Crystal record: Hf4SbAsP2 (P-6m2)

The starting structure is a calculated one from the Open Quantum Materials Database.

We optimised the atoms and lattice with plane-wave r2SCAN in our DFT code, keeping the symmetry. For comparison we relaxed it with PBEsol (our DFT code) and the machine-learned potential PET-OMAD-S.

Computing times, on virtual CPUs of a shared AMD EPYC server
Method | k-points | One run
r2SCAN (our DFT code) | 11×11×3 | 79 s on 1 CPU
r2SCAN (VASP) | 11×11×3 | not given
PBEsol (our DFT code) | 11×11×3 | 50 s on 1 CPU
v2-sregTM (VASP) | 11×11×3 | not given
r2SCAN+SOC (our DFT code) | 11×11×3 | 2.3 min on 2 CPUs
HSE06 (our DFT code) | 10×10×3 | 89 s on 8 CPUs
PET-OMAD-S | n/a | under 1 s on 1 CPU
One run is the wall time to compute the 8-atom cell from scratch, at fixed geometry with those k-points, plus any analysis of its bands, orbitals and charges, which differs between methods.

The formation energy's elemental references include orthorhombic P. The density of states is a broadened average over interpolated bands, and can be 20% or more from the value at the Fermi level itself.

The crystal is hexagonal (P-6m2). Its primitive cell in JSON:
{"lattice_angstrom": [[3.7558, 0.0, 0.0], [-1.8779, 3.2526, 0.0], [0.0, 0.0, 12.8375]], "species": ["P", "P", "As", "Sb", "Hf", "Hf", "Hf", "Hf"], "fractional": [[0.6667, 0.3333, 0.2582], [0.6667, 0.3333, 0.7418], [0.3333, 0.6667, 0.5], [0.0, 0.0, 0.0], [0.0, 0.0, 0.3661], [0.0, 0.0, 0.6339], [0.3333, 0.6667, 0.1522], [0.3333, 0.6667, 0.8478]]}

Property | r2SCAN | PBEsol | PET-OMAD-S
Formation energy (eV/atom) | −1.226 | −1.164 | −1.166
Volume per atom (Å³) | 19.60 | 19.12 | 19.17
Bulk modulus (GPa) | n/a | 139 | 131
Density of states at E_F (states/eV per atom) | 0.21 | 0.21 | n/a
Shear modulus (GPa) | n/a | 81 | 77
Debye temperature from elasticity (K) | n/a | 342 | 333
Highest phonon at Γ (cm⁻¹) | n/a | 388 | 384

It has no band gap in r2SCAN, and the states at the Fermi level are mainly Hf d. It has none in HSE06 either.

At 0 K, PBEsol finds no imaginary vibration at the zone centre.